Relaxed structures: AlGaP2

A uniaxial stress strained AlGaP2 along [110]. Positive strain is tensile. Indices refer to the conventional cell of the ordered crystal (P-4m2). On the cubic axes of the simpler crystal in which Al and Ga aren't told apart, [110] is of the type <100>. The atoms and the rest of the lattice relaxed, so that the only stress is the imposed one.

AlGaP2 (P-4m2), -0.75% uniaxial strain along [110], relaxed in PBE:
{"group": "C222", "cell": {"a": 5.475, "b": 5.523, "c": 5.513}, "sites": [["Al", "2a", 0, 0, 0], ["Ga", "2c", 0, 0.5, 0.5], ["P", "4k", 0.25, 0.25, 0.7511]]}

AlGaP2 (P-4m2), -1.5% uniaxial strain along [110], relaxed in PBE:
{"group": "C222", "cell": {"a": 5.434, "b": 5.536, "c": 5.526}, "sites": [["Al", "2a", 0, 0, 0], ["Ga", "2c", 0, 0.5, 0.5], ["P", "4k", 0.25, 0.25, 0.7511]]}

AlGaP2 (P-4m2), -2.25% uniaxial strain along [110], relaxed in PBE:
{"group": "C222", "cell": {"a": 5.392, "b": 5.55, "c": 5.54}, "sites": [["Al", "2a", 0, 0, 0], ["Ga", "2c", 0, 0.5, 0.5], ["P", "4k", 0.25, 0.25, 0.751]]}

AlGaP2 (P-4m2), -2.25% uniaxial strain along [110], other dimensions held, relaxed in PBE:
{"group": "C222", "cell": {"a": 5.392, "b": 5.516, "c": 5.492}, "sites": [["Al", "2a", 0, 0, 0], ["Ga", "2c", 0, 0.5, 0.5], ["P", "4k", 0.25, 0.25, 0.751]]}
